Crystal record: BaCu2SnSe4 (I222)

The starting structure is a calculated one from the Alexandria database (agm002145912).

Method
VASP relaxed the cell in r2SCAN, with PBE PAW potentials (Cu, Se, Sn_d, Ba_sv_GW), a 520 eV cutoff, Gaussian smearing of 0.02 eV. That geometry also served for the hybrid HSE06 (VASP). A copy was also relaxed with PBEsol (Quantum ESPRESSO) and the machine-learned potential PET-OMAD-S.

Computing times, on virtual CPUs of a shared Intel Xeon server
Method | k-points | One run
r2SCAN (VASP) | 5×5×5 | not given
r2SCAN (GPAW) | 5×5×5 | 5.6 min on 6 CPUs
PBEsol (Quantum ESPRESSO) | 5×5×5 | not given
mBJ (VASP) | 5×5×5 | not given
rMS-RPBEl (VASP) | 5×5×5 | not given
HSE06 (VASP) | 3×3×3 | not given
PET-OMAD-S | n/a | under 1 s on 1 CPU
One run is the wall time to compute the 8-atom cell from scratch, at fixed geometry with those k-points, plus any analysis of its bands, orbitals and charges, which differs between methods.

Properties
Property | Method and value
Band gap (eV) | r2SCAN gives 0.70, HSE06 gives 1.45, PBEsol gives 0.24
Formation energy (eV/atom) | r2SCAN gives −0.845, PBEsol gives −0.675, PET-OMAD-S gives −0.677
Volume per atom (Å³) | r2SCAN gives 27.50, PBEsol gives 26.10, PET-OMAD-S gives 25.93
Harmonic-mean electron mass (m_e) | r2SCAN gives 0.414
Harmonic-mean hole mass (m_e) | r2SCAN gives 0.60

In r2SCAN the gap is direct; the valence edge is mainly Cu d and Se p; the conduction edge is mainly Sn s and Se p.

Stability
At 0 K, PET-OMAD-S finds a vibration that is very soft or unstable.

Structure
data_BaCu2SnSe4
_symmetry_space_group_name_H-M 'I222'
_symmetry_Int_Tables_number 23
_cell_length_a 6.676
_cell_length_b 7.797
_cell_length_c 8.452
_cell_angle_alpha 90
_cell_angle_beta 90
_cell_angle_gamma 90
loop_
_atom_site_label
_atom_site_fract_x
_atom_site_fract_y
_atom_site_fract_z
Cu1 0 0.5 0.1544
Se1 0.2285 0.1802 0.3234
Sn1 0 0 0.5
Ba1 0 0 0

Ba has 8 Se at 3.43 Å; Sn has 4 Se at 2.56 Å.